Relaxed structures: Ba4CaTe5

Biaxial strain was applied to Ba4CaTe5 in the (0001) plane. Positive strain is tensile. Indices refer to the conventional cell of the ordered crystal (R-3m). On the cubic axes of the simpler crystal in which Ca and Ba aren't told apart, (0001) is of the type {111}. The atoms and the rest of the lattice relaxed, so that the only stress is the imposed one.

Ba4CaTe5 (R-3m), relaxed in PBEsol (VASP):
{"group": "R-3m", "cell": {"a": 4.817, "c": 59.087}, "sites": [["Ba", "6c", 0, 0, 0.2013], ["Ba", "6c", 0, 0, 0.3962], ["Ca", "3a", 0, 0, 0], ["Te", "3b", 0, 0, 0.5], ["Te", "6c", 0, 0, 0.0975], ["Te", "6c", 0, 0, 0.305]]}

Ba4CaTe5 (R-3m), -1.5% biaxial strain in the (0001) plane, relaxed in HSE06 (VASP):
{"group": "R-3m", "cell": {"a": 4.81, "c": 60.804}, "sites": [["Ba", "6c", 0, 0, 0.2012], ["Ba", "6c", 0, 0, 0.3965], ["Ca", "3a", 0, 0, 0], ["Te", "3b", 0, 0, 0.5], ["Te", "6c", 0, 0, 0.0977], ["Te", "6c", 0, 0, 0.3048]]}

Ba4CaTe5 (R-3m), -1.5% biaxial strain in the (0001) plane, relaxed in PBEsol (VASP):
{"group": "R-3m", "cell": {"a": 4.744, "c": 59.982}, "sites": [["Ba", "6c", 0, 0, 0.2012], ["Ba", "6c", 0, 0, 0.3963], ["Ca", "3a", 0, 0, 0], ["Te", "3b", 0, 0, 0.5], ["Te", "6c", 0, 0, 0.0975], ["Te", "6c", 0, 0, 0.305]]}

Ba4CaTe5 (R-3m), -1.5% biaxial strain in the (0001) plane, relaxed in r2SCAN (VASP):
{"group": "R-3m", "cell": {"a": 4.822, "c": 60.945}, "sites": [["Ba", "6c", 0, 0, 0.2012], ["Ba", "6c", 0, 0, 0.3963], ["Ca", "3a", 0, 0, 0], ["Te", "3b", 0, 0, 0.5], ["Te", "6c", 0, 0, 0.0976], ["Te", "6c", 0, 0, 0.305]]}

Ba4CaTe5 (R-3m), +1.5% biaxial strain in the (0001) plane, relaxed in HSE06 (VASP):
{"group": "R-3m", "cell": {"a": 4.957, "c": 59.071}, "sites": [["Ba", "6c", 0, 0, 0.2012], ["Ba", "6c", 0, 0, 0.3964], ["Ca", "3a", 0, 0, 0], ["Te", "3b", 0, 0, 0.5], ["Te", "6c", 0, 0, 0.0976], ["Te", "6c", 0, 0, 0.3049]]}

Ba4CaTe5 (R-3m), +1.5% biaxial strain in the (0001) plane, relaxed in PBEsol (VASP):
{"group": "R-3m", "cell": {"a": 4.889, "c": 58.168}, "sites": [["Ba", "6c", 0, 0, 0.2013], ["Ba", "6c", 0, 0, 0.3962], ["Ca", "3a", 0, 0, 0], ["Te", "3b", 0, 0, 0.5], ["Te", "6c", 0, 0, 0.0975], ["Te", "6c", 0, 0, 0.3051]]}

Ba4CaTe5 (R-3m), +1.5% biaxial strain in the (0001) plane, relaxed in r2SCAN (VASP):
{"group": "R-3m", "cell": {"a": 4.968, "c": 59.271}, "sites": [["Ba", "6c", 0, 0, 0.2012], ["Ba", "6c", 0, 0, 0.3963], ["Ca", "3a", 0, 0, 0], ["Te", "3b", 0, 0, 0.5], ["Te", "6c", 0, 0, 0.0975], ["Te", "6c", 0, 0, 0.305]]}

Ba4CaTe5 (R-3m), +3% biaxial strain in the (0001) plane, relaxed in HSE06 (VASP):
{"group": "R-3m", "cell": {"a": 5.03, "c": 58.187}, "sites": [["Ba", "6c", 0, 0, 0.2012], ["Ba", "6c", 0, 0, 0.3963], ["Ca", "3a", 0, 0, 0], ["Te", "3b", 0, 0, 0.5], ["Te", "6c", 0, 0, 0.0975], ["Te", "6c", 0, 0, 0.3049]]}

Ba4CaTe5 (R-3m), +3% biaxial strain in the (0001) plane, relaxed in PBEsol (VASP):
{"group": "R-3m", "cell": {"a": 4.961, "c": 57.215}, "sites": [["Ba", "6c", 0, 0, 0.2013], ["Ba", "6c", 0, 0, 0.3961], ["Ca", "3a", 0, 0, 0], ["Te", "3b", 0, 0, 0.5], ["Te", "6c", 0, 0, 0.0974], ["Te", "6c", 0, 0, 0.3051]]}

Ba4CaTe5 (R-3m), +3% biaxial strain in the (0001) plane, relaxed in r2SCAN (VASP):
{"group": "R-3m", "cell": {"a": 5.042, "c": 58.401}, "sites": [["Ba", "6c", 0, 0, 0.2012], ["Ba", "6c", 0, 0, 0.3963], ["Ca", "3a", 0, 0, 0], ["Te", "3b", 0, 0, 0.5], ["Te", "6c", 0, 0, 0.0975], ["Te", "6c", 0, 0, 0.305]]}

Ba4CaTe5 (R-3m), +3% biaxial strain in the (0001) plane, other dimensions held, relaxed in HSE06 (VASP):
{"group": "R-3m", "cell": {"a": 5.03, "c": 59.913}, "sites": [["Ba", "6c", 0, 0, 0.2012], ["Ba", "6c", 0, 0, 0.3965], ["Ca", "3a", 0, 0, 0], ["Te", "3b", 0, 0, 0.5], ["Te", "6c", 0, 0, 0.0976], ["Te", "6c", 0, 0, 0.3048]]}

Ba4CaTe5 (R-3m), +3% biaxial strain in the (0001) plane, other dimensions held, relaxed in PBEsol (VASP):
{"group": "R-3m", "cell": {"a": 4.961, "c": 59.087}, "sites": [["Ba", "6c", 0, 0, 0.2012], ["Ba", "6c", 0, 0, 0.3963], ["Ca", "3a", 0, 0, 0], ["Te", "3b", 0, 0, 0.5], ["Te", "6c", 0, 0, 0.0976], ["Te", "6c", 0, 0, 0.3049]]}

Ba4CaTe5 (R-3m), +3% biaxial strain in the (0001) plane, other dimensions held, relaxed in r2SCAN (VASP):
{"group": "R-3m", "cell": {"a": 5.042, "c": 60.116}, "sites": [["Ba", "6c", 0, 0, 0.2012], ["Ba", "6c", 0, 0, 0.3964], ["Ca", "3a", 0, 0, 0], ["Te", "3b", 0, 0, 0.5], ["Te", "6c", 0, 0, 0.0976], ["Te", "6c", 0, 0, 0.3048]]}
